Relaxed structures: NbRu2Fe

One point defect at a time was put into NbRu2Fe: Ru vacancy; Nb-on-Ru antisite. The perfect cell has 32 atoms. Its lattice was held, and the atoms relaxed.

NbRu2Fe (Fm-3m), spin-polarized, relaxed in r2SCAN (VASP):
{"group": "Fm-3m", "cell": {"a": 6.153}, "sites": [["Fe", "4b", 0, 0, 0.5], ["Nb", "4a", 0, 0, 0], ["Ru", "8c", 0.25, 0.25, 0.25]]}

NbRu2Fe (Fm-3m), spin-polarized, relaxed in PBEsol (Quantum ESPRESSO):
{"group": "Fm-3m", "cell": {"a": 6.106}, "sites": [["Fe", "4b", 0, 0, 0.5], ["Nb", "4a", 0, 0, 0], ["Ru", "8c", 0.25, 0.25, 0.25]]}

A neutral Ru vacancy in NbRu2Fe (Fm-3m), 32-atom cell, spin-polarized, relaxed in r2SCAN (VASP):
{"group": "F-43m", "cell": {"a": 12.306}, "sites": [["Fe", "16e", 0.1232, 0.1232, 0.8768], ["Fe", "16e", 0.1255, 0.1255, 0.3745], ["Nb", "16e", 0.121, 0.121, 0.121], ["Nb", "16e", 0.1258, 0.1258, 0.6258], ["Ru", "4b", 0, 0, 0.5], ["Ru", "4c", 0.25, 0.25, 0.25], ["Ru", "4d", 0.25, 0.25, 0.75], ["Ru", "24f", 0, 0, 0.2504], ["Ru", "24g", 0.0006, 0.25, 0.25]]}

A neutral Ru vacancy in NbRu2Fe (Fm-3m), 32-atom cell, spin-polarized, relaxed in PBEsol (Quantum ESPRESSO):
{"group": "F-43m", "cell": {"a": 12.213}, "sites": [["Fe", "16e", 0.1238, 0.1238, 0.8762], ["Fe", "16e", 0.1257, 0.1257, 0.3743], ["Nb", "16e", 0.1194, 0.1194, 0.1194], ["Nb", "16e", 0.1259, 0.1259, 0.6259], ["Ru", "4b", 0, 0, 0.5], ["Ru", "4c", 0.25, 0.25, 0.25], ["Ru", "4d", 0.25, 0.25, 0.75], ["Ru", "24f", 0, 0, 0.2514], ["Ru", "24g", 0.0013, 0.25, 0.25]]}

A neutral Nb-on-Ru antisite in NbRu2Fe (Fm-3m), 32-atom cell, spin-polarized, relaxed in r2SCAN (VASP):
{"group": "F-43m", "cell": {"a": 12.306}, "sites": [["Fe", "16e", 0.1239, 0.1239, 0.3761], ["Fe", "16e", 0.1252, 0.1252, 0.8748], ["Nb", "4a", 0, 0, 0], ["Nb", "16e", 0.1247, 0.1247, 0.6247], ["Nb", "16e", 0.1279, 0.1279, 0.1279], ["Ru", "4b", 0, 0, 0.5], ["Ru", "4c", 0.25, 0.25, 0.25], ["Ru", "4d", 0.25, 0.25, 0.75], ["Ru", "24f", 0, 0, 0.2494], ["Ru", "24g", 0.0007, 0.25, 0.75]]}

A neutral Nb-on-Ru antisite in NbRu2Fe (Fm-3m), 32-atom cell, spin-polarized, relaxed in PBEsol (Quantum ESPRESSO):
{"group": "F-43m", "cell": {"a": 12.213}, "sites": [["Fe", "16e", 0.124, 0.124, 0.376], ["Fe", "16e", 0.1244, 0.1244, 0.8756], ["Nb", "4a", 0, 0, 0], ["Nb", "16e", 0.1247, 0.1247, 0.6247], ["Nb", "16e", 0.128, 0.128, 0.128], ["Ru", "4b", 0, 0, 0.5], ["Ru", "4c", 0.25, 0.25, 0.25], ["Ru", "4d", 0.25, 0.25, 0.75], ["Ru", "24f", 0, 0, 0.2493], ["Ru", "24g", 0.0011, 0.25, 0.75]]}
